Relaxed structures: MnCo

Biaxial strain was applied to MnCo in the (110) plane. Positive strain is tensile. Indices refer to the conventional cell of the ordered crystal (P4/mmm). On the cubic axes of the simpler crystal in which Co and Mn aren't told apart, (110) is of the type {100}. The atoms and the rest of the lattice relaxed, so that the only stress is the imposed one.

MnCo (P4/mmm), -1% biaxial strain in the (110) plane, spin-polarized, relaxed in PBEsol (VASP):
{"group": "Cmmm", "cell": {"a": 3.378, "b": 3.446, "c": 3.434}, "sites": [["Co", "2a", 0, 0, 0], ["Mn", "2c", 0, 0.5, 0.5]]}

MnCo (P4/mmm), -2% biaxial strain in the (110) plane, spin-polarized, relaxed in PBEsol (VASP):
{"group": "Cmmm", "cell": {"a": 3.344, "b": 3.48, "c": 3.399}, "sites": [["Co", "2a", 0, 0, 0], ["Mn", "2c", 0, 0.5, 0.5]]}

MnCo (P4/mmm), -3% biaxial strain in the (110) plane, spin-polarized, relaxed in PBEsol (VASP):
{"group": "Cmmm", "cell": {"a": 3.31, "b": 3.514, "c": 3.365}, "sites": [["Co", "2a", 0, 0, 0], ["Mn", "2c", 0, 0.5, 0.5]]}

MnCo (P4/mmm), -3% biaxial strain in the (110) plane, other dimensions held, spin-polarized, relaxed in PBEsol (VASP):
{"group": "Cmmm", "cell": {"a": 3.31, "b": 3.412, "c": 3.365}, "sites": [["Co", "2a", 0, 0, 0], ["Mn", "2c", 0, 0.5, 0.5]]}
